LaY3Hf3ZrO14 (R-3m)

This crystal was built from LaY3Ti4O14 (R-3m) by replacing Ti by Hf, then replacing 25% of the Hf by Zr in an ordered pattern.

Method
VASP relaxed the cell in r2SCAN, with PBE PAW potentials (O, Y_sv, Zr_sv, La, Hf_pv), a 520 eV cutoff, Gaussian smearing of 0.02 eV. That geometry also served for the hybrid HSE06 (VASP). A copy was also relaxed with PBEsol (VASP).

Computing times, on virtual CPUs of a shared Intel Xeon server
Method | k-points | One run
r2SCAN (VASP) | 4×4×4 | 3.9 min on 8 CPUs
PBEsol (VASP) | 4×4×4 | 3.4 min on 4 CPUs
LAK (VASP) | 4×4×4 | 12 min on 2 CPUs
HSE06 (VASP) | 2×2×2 | 10 min on 16 CPUs
One run is the wall time to compute the 22-atom cell from scratch, at fixed geometry with those k-points, plus any analysis of its bands, orbitals and charges, which differs between methods.

Properties
Property | r2SCAN | HSE06 | PBEsol
Band gap (eV) | 4.06 | 5.08 | 3.33
Formation energy (eV/atom) | −3.917 | n/a | −3.662
Volume per atom (Å³) | 13.28 | n/a | 13.07
Harmonic-mean electron mass (m_e) | 0.722 | n/a | 0.679

In r2SCAN the gap is direct; the valence edge is mainly O p; the conduction edge is mainly Hf d, Zr d and O p.

Stability
At 0 K, the machine-learned potential SevenNet-0 finds it unstable, with imaginary vibration at the zone centre (down to 65i cm⁻¹).

Structure
The crystal is trigonal (R-3m). Its primitive cell in POSCAR format:
LaY3Hf3ZrO14
1.0
0 -4.3025 6.0726
3.7261 2.1513 6.0726
-3.7261 2.1513 6.0726
O Zr Hf Y La
14 1 3 3 1
Direct
0.1305 0.1305 0.1305
0.8695 0.8695 0.8695
0.8342 0.4185 0.8342
0.1658 0.5815 0.1658
0.8342 0.8342 0.4185
0.1658 0.1658 0.5815
0.4185 0.8342 0.8342
0.5815 0.1658 0.1658
0.5875 0.1612 0.5875
0.4125 0.8388 0.4125
0.5875 0.5875 0.1612
0.4125 0.4125 0.8388
0.1612 0.5875 0.5875
0.8388 0.4125 0.4125
0.5 0.5 0.5
0.5 0.5 0
0 0.5 0.5
0.5 0 0.5
0 0 0.5
0.5 0 0
0 0.5 0
0 0 0